Computed properties of Hf2Zr2Si3Ge (Pm)

This crystal was built from Hf2Ti2Si3Ge (Pm; itself made from TiSi by substitution) by replacing Ti by Zr.

The geometry is from PBEsol (VASP, 500 eV cutoff) under symmetry constraints. Values from the machine-learned potential SevenNet-l3i5 follow a separate relaxation.

Computing times, on virtual CPUs of a shared server
Method | k-points | One run
PBEsol (VASP) | 8×10×5 | 3.3 min on 4 CPUs
SevenNet-l3i5 | n/a | under 1 s on 1 CPU
One run is the wall time to compute the 8-atom cell from scratch, at fixed geometry with those k-points, plus any analysis of its bands, orbitals and charges, which differs between methods.

The density of states is a broadened average over interpolated bands, and can be 20% or more from the value at the Fermi level itself.

The crystal is monoclinic (Pm). Its primitive cell in POSCAR format:
Hf2Zr2Si3Ge
1.0
5.1822 0 0.9772
0 3.7456 0
1.2859 0 7.3302
Si Zr Ge Hf
3 2 1 2
Direct
0.5431 0 0.789
0.8586 0.5 0.7104
0.8669 0.5 0.2079
0.4065 0.5 0.5778
0.4082 0.5 0.0681
0.5332 0 0.2915
0.9849 0 0.4298
0.9926 0 0.9255

At 0 K, SevenNet-l3i5 finds no imaginary vibration in a supercell of 32 atoms.

Formation energy (eV/atom): PBEsol gives −0.918, SevenNet-l3i5 gives −0.841
Volume per atom (Å³): PBEsol gives 17.20, SevenNet-l3i5 gives 17.86
Bulk modulus (GPa): SevenNet-l3i5 gives 127
Density of states at E_F (states/eV per atom): PBEsol gives 0.26

It has no band gap in PBEsol, and the states at the Fermi level are mainly Zr d and Hf d.